Relaxed structures: V5Mo2

Hydrostatic pressure was applied to V5Mo2. The atoms and the lattice relaxed at each pressure.

V5Mo2 (I4/mmm), relaxed in vdW-DF3-opt1 (Quantum ESPRESSO):
{"group": "I4/mmm", "cell": {"a": 3.019, "c": 20.897}, "sites": [["Mo", "4e", 0, 0, 0.4267], ["V", "2a", 0, 0, 0], ["V", "4e", 0, 0, 0.1453], ["V", "4e", 0, 0, 0.2843]]}

V5Mo2 (I4/mmm), relaxed in HSE03 (our DFT code):
{"group": "I4/mmm", "cell": {"a": 3.037, "c": 20.736}, "sites": [["Mo", "4e", 0, 0, 0.4265], ["V", "2a", 0, 0, 0], ["V", "4e", 0, 0, 0.1457], ["V", "4e", 0, 0, 0.2837]]}

V5Mo2 (I4/mmm), at 2.5 GPa, relaxed in r2SCAN (our DFT code):
{"group": "I4/mmm", "cell": {"a": 3.025, "c": 20.954}, "sites": [["Mo", "4e", 0, 0, 0.4267], ["V", "2a", 0, 0, 0], ["V", "4e", 0, 0, 0.1452], ["V", "4e", 0, 0, 0.2843]]}

V5Mo2 (I4/mmm), at 2.5 GPa, relaxed in PBEsol (our DFT code):
{"group": "I4/mmm", "cell": {"a": 3.003, "c": 20.814}, "sites": [["Mo", "4e", 0, 0, 0.4267], ["V", "2a", 0, 0, 0], ["V", "4e", 0, 0, 0.1452], ["V", "4e", 0, 0, 0.2844]]}

V5Mo2 (I4/mmm), at 2.5 GPa, relaxed in vdW-DF3-opt1 (Quantum ESPRESSO):
{"group": "I4/mmm", "cell": {"a": 3.008, "c": 20.815}, "sites": [["Mo", "4e", 0, 0, 0.4267], ["V", "2a", 0, 0, 0], ["V", "4e", 0, 0, 0.1454], ["V", "4e", 0, 0, 0.2843]]}

V5Mo2 (I4/mmm), at 2.5 GPa, relaxed in HSE03 (our DFT code):
{"group": "I4/mmm", "cell": {"a": 3.025, "c": 20.667}, "sites": [["Mo", "4e", 0, 0, 0.4265], ["V", "2a", 0, 0, 0], ["V", "4e", 0, 0, 0.1457], ["V", "4e", 0, 0, 0.2838]]}

V5Mo2 (I4/mmm), at 5 GPa, relaxed in r2SCAN (our DFT code):
{"group": "I4/mmm", "cell": {"a": 3.015, "c": 20.877}, "sites": [["Mo", "4e", 0, 0, 0.4267], ["V", "2a", 0, 0, 0], ["V", "4e", 0, 0, 0.1453], ["V", "4e", 0, 0, 0.2843]]}

V5Mo2 (I4/mmm), at 5 GPa, relaxed in PBEsol (our DFT code):
{"group": "I4/mmm", "cell": {"a": 2.992, "c": 20.736}, "sites": [["Mo", "4e", 0, 0, 0.4267], ["V", "2a", 0, 0, 0], ["V", "4e", 0, 0, 0.1453], ["V", "4e", 0, 0, 0.2844]]}

V5Mo2 (I4/mmm), at 5 GPa, relaxed in vdW-DF3-opt1 (Quantum ESPRESSO):
{"group": "I4/mmm", "cell": {"a": 2.998, "c": 20.737}, "sites": [["Mo", "4e", 0, 0, 0.4266], ["V", "2a", 0, 0, 0], ["V", "4e", 0, 0, 0.1455], ["V", "4e", 0, 0, 0.2843]]}

V5Mo2 (I4/mmm), at 5 GPa, relaxed in HSE03 (our DFT code):
{"group": "I4/mmm", "cell": {"a": 3.015, "c": 20.6}, "sites": [["Mo", "4e", 0, 0, 0.4265], ["V", "2a", 0, 0, 0], ["V", "4e", 0, 0, 0.1458], ["V", "4e", 0, 0, 0.2838]]}

V5Mo2 (I4/mmm), at 10 GPa, relaxed in r2SCAN (our DFT code):
{"group": "I4/mmm", "cell": {"a": 2.994, "c": 20.731}, "sites": [["Mo", "4e", 0, 0, 0.4266], ["V", "2a", 0, 0, 0], ["V", "4e", 0, 0, 0.1455], ["V", "4e", 0, 0, 0.2843]]}

V5Mo2 (I4/mmm), at 10 GPa, relaxed in PBEsol (our DFT code):
{"group": "I4/mmm", "cell": {"a": 2.973, "c": 20.588}, "sites": [["Mo", "4e", 0, 0, 0.4266], ["V", "2a", 0, 0, 0], ["V", "4e", 0, 0, 0.1455], ["V", "4e", 0, 0, 0.2844]]}

V5Mo2 (I4/mmm), at 10 GPa, relaxed in vdW-DF3-opt1 (Quantum ESPRESSO):
{"group": "I4/mmm", "cell": {"a": 2.978, "c": 20.592}, "sites": [["Mo", "4e", 0, 0, 0.4266], ["V", "2a", 0, 0, 0], ["V", "4e", 0, 0, 0.1457], ["V", "4e", 0, 0, 0.2843]]}

V5Mo2 (I4/mmm), at 10 GPa, relaxed in HSE03 (our DFT code):
{"group": "I4/mmm", "cell": {"a": 2.995, "c": 20.472}, "sites": [["Mo", "4e", 0, 0, 0.4265], ["V", "2a", 0, 0, 0], ["V", "4e", 0, 0, 0.146], ["V", "4e", 0, 0, 0.2839]]}

V5Mo2 (I4/mmm), at 10 GPa, relaxed in HSE06 (our DFT code):
{"group": "I4/mmm", "cell": {"a": 2.995, "c": 20.439}, "sites": [["Mo", "4e", 0, 0, 0.4265], ["V", "2a", 0, 0, 0], ["V", "4e", 0, 0, 0.146], ["V", "4e", 0, 0, 0.2838]]}
